Crystal record: Na4LiI5 (Immm)

The starting structure is a calculated one, made by putting other elements into a structure from the Materials Project or the Crystallography Open Database and relaxing it with the learned potential PET-OMat.

HSE06: hybrid DFT (our DFT code), gave the structure
G0W0@r2SCAN: many-body GW (VASP), at the HSE06 geometry
r2SCAN: meta-GGA DFT (our DFT code), relaxed for itself

Computing times, on virtual CPUs of a shared AMD EPYC server
Method | k-points | One run
HSE06 (our DFT code) | 5×5×5 | 56 s on 8 CPUs
r2SCAN (our DFT code) | 5×5×5 | 70 s on 1 CPU
SCAN (GPAW) | 5×5×5 | not given
DD-RSH-CAM (our DFT code) | 3×3×3 | 70 s on 2 CPUs
G0W0@r2SCAN (VASP) | 3×3×3 | not given
evGW0@r2SCAN (VASP) | 2×2×2 | not given
One run is the wall time to compute the 10-atom cell from scratch, at fixed geometry with those k-points, plus any analysis of its bands, orbitals and charges, which differs between methods. One run of DD-RSH-CAM (our DFT code) leaves out the run for its permittivity.

The G0W0@r2SCAN gap is rough, as its basis and k-mesh aren't fully converged. Spin-orbit coupling is left out of the properties listed below, though the crystal holds I. The formation energy's elemental references include the I2 molecule.

Band gap (eV): HSE06 gives 4.70, G0W0@r2SCAN gives 5.96, r2SCAN gives 4.50
Formation energy (eV/atom): HSE06 gives −1.449, r2SCAN gives −1.572
Volume per atom (Å³): HSE06 gives 32.72, r2SCAN gives 32.47
Harmonic-mean electron mass (m_e): r2SCAN gives 0.287
Harmonic-mean hole mass (m_e): r2SCAN gives 0.82

In HSE06 the gap is direct. The self-consistent evGW0@r2SCAN in the program VASP gives a band gap of 6.16 eV. Local-orbital PBEsol in the program CP2K has no result, as its relaxation didn't settle in 14 steps. mTASK in the program VASP has no result, as it failed a test of convergence.

At 0 K, HSE06 finds it unstable, with imaginary vibration at the zone centre (down to 93i cm⁻¹).

The crystal is orthorhombic (Immm). Its primitive cell in extended XYZ format, in Å:
10
Lattice="-4.4993 0 0 0 6.4221 0 2.2496 -3.211 -11.3233" pbc="T T T"
Li 0 0 0
Na -2.25 3.211 -6.872
Na 0 0 -4.451
Na -2.25 3.211 -2.239
Na 0 0 -9.085
I 0 3.211 0
I 0 3.211 -9.232
I -2.25 0 -2.091
I 0 3.211 -4.547
I -2.25 0 -6.776